Lu3Ni2Sn2 (Pbcm)

The starting structure is that of Lu3Rh2Ge2 (Pbcm), with Rh replaced by Ni, and Ge replaced by Sn.

Method
VASP relaxed the atoms and the lattice in PBE, with PBE PAW potentials (Ni_pv, Sn_d, Lu_3), a 520 eV cutoff, Gaussian smearing of 0.1 eV and 5×3×2 k-points along the computed cell's own vectors. The spins are collinear and spin–orbit coupling is left out, so no moment has an orbital part. An atom's moment is the part within a sphere round it, so the atoms' moments needn't add up to the cell's.

Computing times, on virtual CPUs of a shared Intel Xeon server
Method | k-points | Work | Runs | Total CPU time
PBE (VASP) | 5×3×2 | 1 cell of 28 atoms, relaxed | 5 | 15 h
A total includes any relaxation, mostly from another method's geometry, and further runs for band edges, spin states, other properties or references, whose cells and meshes can differ.

The PBE formation energy is against the pure elements, each relaxed by the same method, and has no fitted corrections. In a test on known compounds, such values lay typically 0.05 eV per atom from measured enthalpies, and over 0.18 in one case of ten. It doesn't show whether the crystal is stable against other compounds.

Results
Property | Method and value
Net spin moment of the 28-atom cell | PBE gives 0.00 μB
Formation energy | PBE gives −0.600 eV/atom
Volume | PBE gives 21.01 Å³ per atom

In PBE the state given has no atom with a moment of 0.1 μB or more, and no gap or one of under 0.1 eV. Its spins started with sizes of 1.5 μB on Ni. The crystal was first relaxed from a start with parallel spins, and two other patterns of signs were then tried at that geometry. Both ended with much the same moments as the first. An order that wasn't tried may lie lower. The relaxation kept the symmetry of the atoms and their starting spins. Any distortions of under 0.02 Å were then averaged out.

Structure
The crystal is orthorhombic, Pbcm (No. 57), with a = 5.686 Å, b = 8.031 Å, c = 12.882 Å. These and the sites are of the conventional cell, and the computed one has 28 atoms.

Element | Site | Position | Spin moment in PBE (μB)
Ni | 8e | 0.3830, 0.0412, 0.0915 | 0.00
Sn | 4d | 0.1259, 0.1108, 1/4 | 0.00
Sn | 4c | 0.6753, 1/4, 0 | 0.00
Lu | 4d | 0.6219, 0.2597, 1/4 | 0.00
Lu | 8e | 0.1599, 0.4013, 0.0965 | 0.00